Relaxed structures: WNi3

One point defect at a time was put into WNi3: Ni vacancy (site 1 of 2); W vacancy. The perfect cell has 36 atoms. Its lattice was held, and the atoms relaxed.

WNi3 (I4/mmm), relaxed in PBEsol:
{"group": "I4/mmm", "cell": {"a": 3.543, "c": 7.331}, "sites": [["Ni", "2b", 0, 0, 0.5], ["Ni", "4d", 0, 0.5, 0.25], ["W", "2a", 0, 0, 0]]}

WNi3 (I4/mmm), relaxed in r2SCAN+rVV10:
{"group": "I4/mmm", "cell": {"a": 3.538, "c": 7.34}, "sites": [["Ni", "2b", 0, 0, 0.5], ["Ni", "4d", 0, 0.5, 0.25], ["W", "2a", 0, 0, 0]]}

A neutral Ni vacancy (site 1 of 2) in WNi3 (I4/mmm), 36-atom cell, relaxed in r2SCAN:
{"group": "I4/mmm", "cell": {"a": 10.646, "c": 7.361}, "sites": [["Ni", "4d", 0, 0.5, 0.25], ["Ni", "8h", 0.1697, 0.1697, 0], ["Ni", "8j", 0, 0.3315, 0.5], ["Ni", "16k", 0.1666, 0.3334, 0.25], ["Ni", "16n", 0, 0.1641, 0.2503], ["W", "2a", 0, 0, 0], ["W", "8h", 0.162, 0.162, 0.5], ["W", "8i", 0, 0.3337, 0]]}

A neutral Ni vacancy (site 1 of 2) in WNi3 (I4/mmm), 36-atom cell, relaxed in PBEsol:
{"group": "I4/mmm", "cell": {"a": 10.628, "c": 7.331}, "sites": [["Ni", "4d", 0, 0.5, 0.25], ["Ni", "8h", 0.1698, 0.1698, 0], ["Ni", "8j", 0, 0.3316, 0.5], ["Ni", "16k", 0.1666, 0.3334, 0.25], ["Ni", "16n", 0, 0.1641, 0.2498], ["W", "2a", 0, 0, 0], ["W", "8h", 0.1618, 0.1618, 0.5], ["W", "8i", 0, 0.3336, 0]]}

A neutral Ni vacancy (site 1 of 2) in WNi3 (I4/mmm), 36-atom cell, relaxed in r2SCAN+rVV10:
{"group": "I4/mmm", "cell": {"a": 10.614, "c": 7.34}, "sites": [["Ni", "4d", 0, 0.5, 0.25], ["Ni", "8h", 0.1698, 0.1698, 0], ["Ni", "8j", 0, 0.3316, 0.5], ["Ni", "16k", 0.1666, 0.3334, 0.25], ["Ni", "16n", 0, 0.1641, 0.2502], ["W", "2a", 0, 0, 0], ["W", "8h", 0.1617, 0.1617, 0.5], ["W", "8i", 0, 0.3337, 0]]}

A neutral W vacancy in WNi3 (I4/mmm), 36-atom cell, relaxed in r2SCAN:
{"group": "I4/mmm", "cell": {"a": 10.646, "c": 7.361}, "sites": [["Ni", "2b", 0, 0, 0.5], ["Ni", "4d", 0, 0.5, 0.25], ["Ni", "8h", 0.1611, 0.1611, 0], ["Ni", "8j", 0, 0.3345, 0.5], ["Ni", "16k", 0.167, 0.333, 0.25], ["Ni", "16n", 0, 0.1664, 0.2537], ["W", "8h", 0.1695, 0.1695, 0.5], ["W", "8i", 0, 0.3309, 0]]}

A neutral W vacancy in WNi3 (I4/mmm), 36-atom cell, relaxed in PBEsol:
{"group": "I4/mmm", "cell": {"a": 10.628, "c": 7.331}, "sites": [["Ni", "2b", 0, 0, 0.5], ["Ni", "4d", 0, 0.5, 0.25], ["Ni", "8h", 0.1613, 0.1613, 0], ["Ni", "8j", 0, 0.3343, 0.5], ["Ni", "16k", 0.167, 0.333, 0.25], ["Ni", "16n", 0, 0.1664, 0.2534], ["W", "8h", 0.1692, 0.1692, 0.5], ["W", "8i", 0, 0.3309, 0]]}

A neutral W vacancy in WNi3 (I4/mmm), 36-atom cell, relaxed in r2SCAN+rVV10:
{"group": "I4/mmm", "cell": {"a": 10.614, "c": 7.34}, "sites": [["Ni", "2b", 0, 0, 0.5], ["Ni", "4d", 0, 0.5, 0.25], ["Ni", "8h", 0.1605, 0.1605, 0], ["Ni", "8j", 0, 0.3344, 0.5], ["Ni", "16k", 0.167, 0.333, 0.25], ["Ni", "16n", 0, 0.1661, 0.2533], ["W", "8h", 0.1696, 0.1696, 0.5], ["W", "8i", 0, 0.331, 0]]}
